Computed properties of TiMoAl2 (Pmmm)

TiMoAl2 was modelled from TiTaAl2 (Pmmm; itself made from TiAl by substitution) by replacing Ta by W, then replacing W by Mo.

How was it computed?
We optimised the atoms and lattice with plane-wave PBEsol in VASP, keeping the symmetry. For comparison we relaxed it with the machine-learned potential MACE-MPA-0 and PBE (GPAW).

Computing times, on virtual CPUs of a shared server
Method | k-points | One run
PBEsol (VASP) | 14×9×7 | not given
PBE (GPAW) | 14×9×7 | 2.6 min on 2 CPUs
TPSS (VASP) | 14×9×7 | not given
MACE-MPA-0 | n/a | under 1 s on 1 CPU
One run is the wall time to compute the 4-atom cell from scratch, at fixed geometry with those k-points, plus any analysis of its bands, orbitals and charges, which differs between methods.

A machine-learned potential finds that this structure, once disturbed, distorts and gains at least 9 meV per atom. The density of states is a broadened average over interpolated bands, and can be 20% or more from the value at the Fermi level itself. The Fermi velocity is from interpolated bands, which at times puts it 10 to 20% too low.

Where are the atoms?
The crystal is orthorhombic (Pmmm). Its primitive cell in POSCAR format:
TiMoAl2
1.0
0 0 -2.7236
0 4.1009 0
5.4597 0 0
Al Ti Mo
2 1 1
Direct
0 0 0.745
0 0 0.255
0.5 0.5 0
0.5 0.5 0.5

What does the calculation predict?
Property | PBEsol | MACE-MPA-0 | PBE
Formation energy (eV/atom) | −0.299 | −0.321 | −0.297
Volume per atom (Å³) | 15.24 | 15.50 | 15.67
Bulk modulus (GPa) | n/a | 176 | n/a
Density of states at E_F (states/eV per atom) | 0.56 | n/a | 0.57
Highest phonon at Γ (cm⁻¹) | 360 | 344 | n/a
Mean Fermi velocity (10⁵ m/s) | 4.0 | n/a | 3.9

It has no band gap in PBEsol, and the states at the Fermi level are mainly Ti d and Mo d. The force field EAM disagrees on the bulk modulus, giving 70 GPa.

What is known of its stability?
At 0 K, PBEsol finds almost no stiffness against one strain.